YCdAl4 (F-43m)

YCdAl4 was modelled from CaMgAl4 (F-43m) by replacing Ca by Y, then replacing Mg by Cd.

VASP relaxed the cell in r2SCAN, with PBE PAW potentials (Al, Y_sv, Cd), a 450 eV cutoff, Gaussian smearing of 0.1 eV. That geometry also served for LDA (ABINIT). A copy was also relaxed with PBEsol (VASP) and the machine-learned potential SevenNet-0.

Computing times, on virtual CPUs of a shared Intel Xeon server
Method | k-points | One run
r2SCAN (VASP) | 8×8×8 | not given
PBEsol (VASP) | 8×8×8 | not given
LDA (ABINIT) | 8×8×8 | 4.1 min on 4 CPUs
MS2 (GPAW) | 8×8×8 | not given
mBEEF (VASP) | 8×8×8 | not given
HSE06 (VASP) | 6×6×6 | not given
SevenNet-0 | n/a | under 1 s on 1 CPU
One run is the wall time to compute the 6-atom cell from scratch, at fixed geometry with those k-points, plus any analysis of its bands, orbitals and charges, which differs between methods. HSE06 (VASP) takes its exact exchange from every second k-point along each axis.

The density of states is a broadened average over interpolated bands, and can be 20% or more from the value at the Fermi level itself.

The crystal is cubic (F-43m). Its primitive cell in extended XYZ format, in Å:
6
Lattice="0 3.8974 3.8974 3.8974 0 3.8974 3.8974 3.8974 0" pbc="T T T"
Cd 5.846 5.846 5.846
Al 4.873 2.922 4.873
Al 4.873 4.873 2.922
Al 2.922 2.922 2.922
Al 2.922 4.873 4.873
Y 0 0 0

Property | Method and value
Formation energy (eV/atom) | r2SCAN gives −0.171, PBEsol gives −0.163, SevenNet-0 gives −0.237
Volume per atom (Å³) | r2SCAN gives 19.73, PBEsol gives 19.54, SevenNet-0 gives 19.79
Density of states at E_F (states/eV per atom) | r2SCAN gives 0.65, PBEsol gives 0.72, LDA gives 0.72
Highest phonon at Γ (cm⁻¹) | PBEsol gives 398, SevenNet-0 gives 336

It has no band gap in r2SCAN, and the states at the Fermi level are mainly Y d and Al p. It has none in HSE06 either.

At 0 K, PBEsol finds it unstable against strain.